Crystal record: HfTi6In (P-6m2)

This crystal was built from HfZr6In (P-6m2) by replacing Zr by Ti.

Method
VASP relaxed the cell in r2SCAN, with PBE PAW potentials (Ti_sv, In_d, Hf_pv), a 450 eV cutoff, Gaussian smearing of 0.1 eV. That geometry also served for the hybrid HSE06 (VASP) and LDA+SOC (GPAW). A copy was also relaxed with PBEsol (VASP).

Computing times, on virtual CPUs of a shared Intel Xeon server
Method | k-points | One run
r2SCAN (VASP) | 7×7×7 | not given
r2SCAN (GPAW) | 7×7×7 | 2.3 min on 8 CPUs
PBEsol (VASP) | 7×7×7 | not given
LDA+SOC (GPAW) | 7×7×7 | 3.2 min on 2 CPUs
mBEEF (VASP) | 7×7×7 | not given
HSE06 (VASP) | 6×6×6 | not given
N12-SX (VASP) | 6×6×6 | not given
One run is the wall time to compute the 8-atom cell from scratch, at fixed geometry with those k-points, plus any analysis of its bands, orbitals and charges, which differs between methods. HSE06 (VASP) takes its exact exchange from every second k-point along each axis. N12-SX (VASP) takes its exact exchange from every second k-point along each axis.

HSE06 tends to make a metal's bands too wide and its moments too large, so a GGA is often nearer to measurement. The density of states is a broadened average over interpolated bands, and can be 20% or more from the value at the Fermi level itself.

Properties
Property | r2SCAN | HSE06 | PBEsol | LDA+SOC
Formation energy (eV/atom) | −0.035 | n/a | −0.031 | n/a
Volume per atom (Å³) | 18.40 | n/a | 17.76 | n/a
Density of states within 0.4 eV of E_F (states/eV per atom) | 1.08 | 0.63 | 1.22 | 1.31

It has no band gap in r2SCAN, and the states at the Fermi level are mainly Ti d. It has none in HSE06 or N12-SX either.

Stability
At 0 K, the machine-learned potential PET-OMat-S finds no imaginary vibration in a supercell of 64 atoms.

Structure
data_HfTi6In
_symmetry_space_group_name_H-M 'P-6m2'
_symmetry_Int_Tables_number 187
_cell_length_a 5.976
_cell_length_b 5.976
_cell_length_c 4.76
_cell_angle_alpha 90
_cell_angle_beta 90
_cell_angle_gamma 120
loop_
_atom_site_label
_atom_site_fract_x
_atom_site_fract_y
_atom_site_fract_z
Ti1 0.1718 0.3435 0
Ti2 0.0021 0.501 0.5
In1 0 0 0.5
Hf1 0.6667 0.3333 0